Computed properties of ScRuNiZn (Pmmm)

The starting structure is a calculated one from the Alexandria database (agm005214054).

Method
Our DFT code relaxed the cell in r2SCAN, with our DFT code's soft PAW datasets, plane waves to 500 eV, Gaussian smearing of 0.1 eV. A copy was also relaxed with PBEsol (our DFT code).

Computing times, on virtual CPUs of a shared AMD EPYC server
Method | k-points | One run
r2SCAN (our DFT code) | 12×10×10 | 48 s on 1 CPU
PBEsol (our DFT code) | 12×10×10 | 33 s on 1 CPU
rSCAN (VASP) | 12×10×10 | not given
HSE06 (our DFT code) | 10×8×8 | 36 s on 4 CPUs
HISS (our DFT code) | 10×8×8 | 38 s on 4 CPUs
PBEsol+DMFT (w2dynamics) | 14×12×12 | not given
One run is the wall time to compute the 4-atom cell from scratch, at fixed geometry with those k-points, plus any analysis of its bands, orbitals and charges, which differs between methods. DMFT's k-points and times are for primitive cells, which can have fewer atoms, and one run covers its bands and all the iterations of its loop.

The properties listed below are for a state with no moment on Ni. The plasma energy is the unscreened one, from the bands' slopes on the Fermi surface, which was sampled on a fine grid of its own, and not on the k-mesh. It is not the plasmon's energy, which is shifted by transitions between bands. Among metals that have been measured, Drude fits to optical data mostly come within 10% of such values for simple and noble metals. They are up to about 40% lower for transition metals and their compounds, and lower still for strongly correlated ones. The mean over directions is a root mean square. The product ρλ of resistivity and mean free path follows from the Fermi surface alone, which was sampled on a fine grid of its own, and not on the k-mesh. It assumes one mean free path λ for all electrons, and gives neither ρ nor λ by itself. The smaller it is, the less resistivity a thin film's or wire's surfaces add. As a guide to real films it is rough: among metals that have been measured, fits to resistivity against thickness match it for some, and are larger for most, at times tenfold. The mean over directions is a harmonic one.

Structure
The crystal is orthorhombic (Pmmm). Its primitive cell in POSCAR format:
ScRuNiZn
1.0
3.2807 0 0
0 4.1194 0
0 0 4.1444
Sc Ni Zn Ru
1 1 1 1
Direct
0 0 0
0.5 0 0.5
0 0.5 0.5
0.5 0.5 0

Properties
Property | Method and value
Formation energy (eV/atom) | r2SCAN gives −0.391, PBEsol gives −0.367
Volume per atom (Å³) | r2SCAN gives 14.00, PBEsol gives 13.74
Drude plasma energy (mean over directions), in eV | r2SCAN gives 4.52, PBEsol gives 4.44
Resistivity times mean free path, ρλ (mean over directions), in 10⁻¹⁶ Ω m² | r2SCAN gives 12.6, PBEsol gives 12.3

It has no band gap in r2SCAN, and the states at the Fermi level are mainly Ru d and Ni d. It has none in HSE06 or HISS either. Dynamical mean-field theory (PBEsol+DMFT in w2dynamics; U = 8.5 eV and J = 0.93 eV on Ni d; U = 4.7 eV and J = 0.62 eV on Ru d) describes the paramagnet at 600 K. Such results depend on U and J. The paramagnet is a Fermi liquid. It has a mass enhancement of 1.2 and no large unscreened d moment.

Stability
At 0 K, PBEsol in the program VASP finds no imaginary vibration at the zone centre, though the machine-learned potential PET-OMat-S finds a vibration that is very soft or unstable.